Relaxed structures: TaTe4

In TaTe4, one Ta atom in 6 was replaced by Ti or Bi. All runs used one cell of 30 atoms, in which the atoms and the lattice relaxed.

TaTe4 (C2/c), relaxed in PBE (VASP):
{"group": "C2/c", "cell": {"a": 9.381, "b": 9.398, "c": 6.927, "beta": 90.09}, "sites": [["Ta", "4e", 0, 0, 0.75], ["Te", "8f", 0.0907, 0.2306, 0.0002], ["Te", "8f", 0.2304, 0.0906, 0.5002]]}

Ti substituting for Ta in TaTe4 (C2/c), 1 in 6, relaxed in PBE (VASP):
{"group": "C2", "cell": {"a": 16.762, "b": 9.391, "c": 11.656, "beta": 92.35}, "sites": [["Ta", "2b", 0, 0.4177, 0.5], ["Ta", "4c", 0.1605, 0.4163, 0.3378], ["Ta", "4c", 0.1778, 0.9162, 0.823], ["Te", "4c", 0.0031, 0.3249, 0.2628], ["Te", "4c", 0.012, 0.007, 0.7647], ["Te", "4c", 0.0507, 0.6503, 0.3563], ["Te", "4c", 0.0561, 0.6927, 0.8541], ["Te", "4c", 0.1118, 0.1843, 0.479], ["Te", "4c", 0.1158, 0.1408, 0.9748], ["Te", "4c", 0.1595, 0.5081, 0.5727], ["Te", "4c", 0.1597, 0.8259, 0.0639], ["Te", "4c", 0.1683, 0.5076, 0.0975], ["Te", "4c", 0.1774, 0.8263, 0.5909], ["Te", "4c", 0.2152, 0.1829, 0.1921], ["Te", "4c", 0.2247, 0.1493, 0.6863], ["Ti", "2a", 0, 0.9171, 0]]}

Bi substituting for Ta in TaTe4 (C2/c), 1 in 6, relaxed in PBE (VASP):
{"group": "C2", "cell": {"a": 17.005, "b": 9.426, "c": 11.903, "beta": 94.39}, "sites": [["Bi", "2a", 0, 0.9317, 0], ["Ta", "2b", 0, 0.4179, 0.5], ["Ta", "4c", 0.1536, 0.4153, 0.3434], ["Ta", "4c", 0.1857, 0.9134, 0.8103], ["Te", "4c", 0.0034, 0.3277, 0.7329], ["Te", "4c", 0.0208, 0.016, 0.7461], ["Te", "4c", 0.0462, 0.6496, 0.3598], ["Te", "4c", 0.0661, 0.6899, 0.8402], ["Te", "4c", 0.11, 0.1835, 0.4801], ["Te", "4c", 0.1325, 0.148, 0.9624], ["Te", "4c", 0.16, 0.5061, 0.5727], ["Te", "4c", 0.1634, 0.5049, 0.1051], ["Te", "4c", 0.1758, 0.8163, 0.0515], ["Te", "4c", 0.1831, 0.8235, 0.5848], ["Te", "4c", 0.2083, 0.1838, 0.1972], ["Te", "4c", 0.2312, 0.1471, 0.6814]]}
